Relaxed structures: NiCuAg3

Hydrostatic pressure was applied to NiCuAg3. The atoms and the lattice relaxed at each pressure.

NiCuAg3 (Cm), relaxed in AM05 (VASP):
{"group": "Cm", "cell": {"a": 8.55, "b": 3.859, "c": 6.004, "beta": 133.75}, "sites": [["Ag", "2a", 0.1009, 0.5, 0.8103], ["Ag", "2a", 0.2011, 0, 0.5916], ["Ag", "2a", 0.3995, 0, 0.1989], ["Cu", "2a", 0.2952, 0.5, 0.3989], ["Ni", "2a", 0.0032, 0, 0.0002]]}

NiCuAg3 (Cm), relaxed in r2SCAN+rVV10 (our DFT code):
{"group": "Cm", "cell": {"a": 8.593, "b": 3.868, "c": 6.024, "beta": 133.76}, "sites": [["Ag", "2a", 0.1007, 0.5, 0.8106], ["Ag", "2a", 0.2014, 0, 0.5914], ["Ag", "2a", 0.3996, 0, 0.199], ["Cu", "2a", 0.294, 0.5, 0.3982], ["Ni", "2a", 0.0042, 0, 0.0009]]}

NiCuAg3 (Cm), relaxed in OFR2 (VASP):
{"group": "Cm", "cell": {"a": 8.59, "b": 3.856, "c": 6.026, "beta": 133.88}, "sites": [["Ag", "2a", 0.1006, 0.5, 0.8101], ["Ag", "2a", 0.2017, 0, 0.592], ["Ag", "2a", 0.3996, 0, 0.199], ["Cu", "2a", 0.2938, 0.5, 0.3975], ["Ni", "2a", 0.0044, 0, 0.0013]]}

NiCuAg3 (Cm), relaxed in HSE06 (our DFT code):
{"group": "Cm", "cell": {"a": 8.783, "b": 3.893, "c": 6.166, "beta": 134.3}, "sites": [["Ag", "2a", 0.0995, 0.5, 0.8085], ["Ag", "2a", 0.2035, 0, 0.5947], ["Ag", "2a", 0.3996, 0, 0.1985], ["Cu", "2a", 0.292, 0.5, 0.3946], ["Ni", "2a", 0.0054, 0, 0.0037]]}

NiCuAg3 (Cm), at 4 GPa, relaxed in r2SCAN (our DFT code):
{"group": "Cm", "cell": {"a": 8.553, "b": 3.855, "c": 5.996, "beta": 133.71}, "sites": [["Ag", "2a", 0.1008, 0.5, 0.8108], ["Ag", "2a", 0.2012, 0, 0.5911], ["Ag", "2a", 0.3996, 0, 0.199], ["Cu", "2a", 0.2944, 0.5, 0.3985], ["Ni", "2a", 0.004, 0, 0.0005]]}

NiCuAg3 (Cm), at 4 GPa, relaxed in PBEsol (our DFT code):
{"group": "Cm", "cell": {"a": 8.466, "b": 3.834, "c": 5.943, "beta": 133.63}, "sites": [["Ag", "2a", 0.1012, 0.5, 0.8108], ["Ag", "2a", 0.2007, 0, 0.5909], ["Ag", "2a", 0.3996, 0, 0.1991], ["Cu", "2a", 0.2958, 0.5, 0.3998], ["Ni", "2a", 0.0027, 0, 0.9994]]}

NiCuAg3 (Cm), at 4 GPa, relaxed in r2SCAN+rVV10 (our DFT code):
{"group": "Cm", "cell": {"a": 8.49, "b": 3.845, "c": 5.953, "beta": 133.58}, "sites": [["Ag", "2a", 0.1012, 0.5, 0.8112], ["Ag", "2a", 0.2007, 0, 0.5906], ["Ag", "2a", 0.3996, 0, 0.1991], ["Cu", "2a", 0.2953, 0.5, 0.3996], ["Ni", "2a", 0.0033, 0, 0.9996]]}

NiCuAg3 (Cm), at 4 GPa, relaxed in AM05 (SIESTA):
{"group": "Cm", "cell": {"a": 8.467, "b": 3.852, "c": 5.939, "beta": 133.35}, "sites": [["Ag", "2a", 0.1016, 0.5, 0.812], ["Ag", "2a", 0.2004, 0, 0.5902], ["Ag", "2a", 0.3995, 0, 0.1989], ["Cu", "2a", 0.2964, 0.5, 0.4008], ["Ni", "2a", 0.002, 0, 0.9981]]}

NiCuAg3 (Cm), at 8 GPa, relaxed in r2SCAN (our DFT code):
{"group": "Cm", "cell": {"a": 8.456, "b": 3.835, "c": 5.93, "beta": 133.53}, "sites": [["Ag", "2a", 0.1012, 0.5, 0.8114], ["Ag", "2a", 0.2006, 0, 0.5904], ["Ag", "2a", 0.3996, 0, 0.1991], ["Cu", "2a", 0.2955, 0.5, 0.3999], ["Ni", "2a", 0.003, 0, 0.9993]]}

NiCuAg3 (Cm), at 8 GPa, relaxed in PBEsol (our DFT code):
{"group": "Cm", "cell": {"a": 8.391, "b": 3.809, "c": 5.89, "beta": 133.55}, "sites": [["Ag", "2a", 0.1013, 0.5, 0.8109], ["Ag", "2a", 0.2004, 0, 0.5906], ["Ag", "2a", 0.3996, 0, 0.1992], ["Cu", "2a", 0.2964, 0.5, 0.4003], ["Ni", "2a", 0.0023, 0, 0.999]]}

NiCuAg3 (Cm), at 8 GPa, relaxed in r2SCAN+rVV10 (our DFT code):
{"group": "Cm", "cell": {"a": 8.408, "b": 3.821, "c": 5.897, "beta": 133.46}, "sites": [["Ag", "2a", 0.1014, 0.5, 0.8115], ["Ag", "2a", 0.2004, 0, 0.5901], ["Ag", "2a", 0.3996, 0, 0.1991], ["Cu", "2a", 0.296, 0.5, 0.4003], ["Ni", "2a", 0.0027, 0, 0.9989]]}

NiCuAg3 (Cm), at 8 GPa, relaxed in AM05 (SIESTA):
{"group": "Cm", "cell": {"a": 8.421, "b": 3.812, "c": 5.908, "beta": 133.52}, "sites": [["Ag", "2a", 0.101, 0.5, 0.811], ["Ag", "2a", 0.2005, 0, 0.5906], ["Ag", "2a", 0.3995, 0, 0.1989], ["Cu", "2a", 0.296, 0.5, 0.3997], ["Ni", "2a", 0.0029, 0, 0.9998]]}

NiCuAg3 (Cm), at 16 GPa, relaxed in r2SCAN (our DFT code):
{"group": "Cm", "cell": {"a": 8.308, "b": 3.794, "c": 5.827, "beta": 133.3}, "sites": [["Ag", "2a", 0.1017, 0.5, 0.812], ["Ag", "2a", 0.1999, 0, 0.5895], ["Ag", "2a", 0.3996, 0, 0.1992], ["Cu", "2a", 0.2968, 0.5, 0.4013], ["Ni", "2a", 0.002, 0, 0.9981]]}

NiCuAg3 (Cm), at 16 GPa, relaxed in PBEsol (our DFT code):
{"group": "Cm", "cell": {"a": 8.264, "b": 3.766, "c": 5.802, "beta": 133.41}, "sites": [["Ag", "2a", 0.1015, 0.5, 0.8112], ["Ag", "2a", 0.2, 0, 0.5901], ["Ag", "2a", 0.3996, 0, 0.1993], ["Cu", "2a", 0.2972, 0.5, 0.4011], ["Ni", "2a", 0.0017, 0, 0.9983]]}

NiCuAg3 (Cm), at 16 GPa, relaxed in AM05 (VASP):
{"group": "Cm", "cell": {"a": 8.257, "b": 3.76, "c": 5.8, "beta": 133.45}, "sites": [["Ag", "2a", 0.1014, 0.5, 0.8109], ["Ag", "2a", 0.2001, 0, 0.5905], ["Ag", "2a", 0.3996, 0, 0.1992], ["Cu", "2a", 0.2971, 0.5, 0.4009], ["Ni", "2a", 0.0017, 0, 0.9985]]}

NiCuAg3 (Cm), at 16 GPa, relaxed in r2SCAN+rVV10 (our DFT code):
{"group": "Cm", "cell": {"a": 8.27, "b": 3.781, "c": 5.801, "beta": 133.26}, "sites": [["Ag", "2a", 0.1018, 0.5, 0.812], ["Ag", "2a", 0.1997, 0, 0.5894], ["Ag", "2a", 0.3996, 0, 0.1993], ["Cu", "2a", 0.2971, 0.5, 0.4015], ["Ni", "2a", 0.0018, 0, 0.9979]]}

NiCuAg3 (Cm), at 16 GPa, relaxed in OFR2 (VASP):
{"group": "Cm", "cell": {"a": 8.279, "b": 3.766, "c": 5.811, "beta": 133.5}, "sites": [["Ag", "2a", 0.1014, 0.5, 0.8111], ["Ag", "2a", 0.2002, 0, 0.5902], ["Ag", "2a", 0.3996, 0, 0.1992], ["Cu", "2a", 0.2968, 0.5, 0.401], ["Ni", "2a", 0.002, 0, 0.9984]]}

NiCuAg3 (Cm), at 16 GPa, relaxed in HSE06 (our DFT code):
{"group": "Cm", "cell": {"a": 8.409, "b": 3.783, "c": 5.911, "beta": 133.94}, "sites": [["Ag", "2a", 0.1006, 0.5, 0.8096], ["Ag", "2a", 0.2014, 0, 0.5923], ["Ag", "2a", 0.3996, 0, 0.199], ["Cu", "2a", 0.2956, 0.5, 0.3988], ["Ni", "2a", 0.0028, 0, 0.0003]]}
